Crystal record: CoNiFeCu (Pmm2)

This crystal was derived from CoNiCu2 (Imm2; itself made from Co by substitution) by making a 1 + 1 superlattice of Cu and Fe (100) planes ({11-20} on the underlying hexagonal axes).

How was it computed?
We optimised the atoms and lattice with plane-wave PBEsol in VASP, keeping the symmetry. We then ran r2SCAN (VASP) on the result. For comparison we relaxed it with the machine-learned potential PET-OMat-S.

Computing times, on virtual CPUs of a shared Intel Xeon server
Method | k-points | One run
PBEsol (VASP) | 16×9×5 | 3.1 min on 8 CPUs
r2SCAN (VASP) | 16×9×5 | 9.9 min on 8 CPUs
PET-OMat-S | n/a | under 1 s on 1 CPU
One run is the wall time to compute the 8-atom cell from scratch, at fixed geometry with those k-points, plus any analysis of its bands, orbitals and charges, which differs between methods.

The density of states is a broadened average over interpolated bands, and can be 20% or more from the value at the Fermi level itself. The spins were started parallel, and another order may lie lower.

What does the calculation predict?
Property | PBEsol | PET-OMat-S | r2SCAN
Formation energy (eV/atom) | 0.070 | 0.062 | n/a
Spin moment per atom (μB) | 1.16 | n/a | 1.32
Volume per atom (Å³) | 10.80 | 11.26 | n/a
Bulk modulus (GPa) | n/a | 165 | n/a
Density of states within 0.4 eV of E_F (states/eV per atom) | 0.89 | n/a | 0.67

It has no band gap in PBEsol, and the states at the Fermi level are mainly Co d, Fe d and Ni d.

What is known of its stability?
At 0 K, PET-OMat-S finds no imaginary vibration in a supercell of 64 atoms. In PBEsol it is unstable against its elements.

Where are the atoms?
{"space_group": "Pmm2 (No. 25)", "abc_angstrom": [2.457, 8.041, 4.373], "angles": [90, 90, 90], "sites": [["Co", "1b", 0, 0.5, 0.6549], ["Co", "1c", 0.5, 0, 0.1688], ["Ni", "1a", 0, 0, 0.6667], ["Ni", "1d", 0.5, 0.5, 0.1558], ["Fe", "2g", 0, 0.2496, 0.3389], ["Cu", "2h", 0.5, 0.25, 0.8379]]}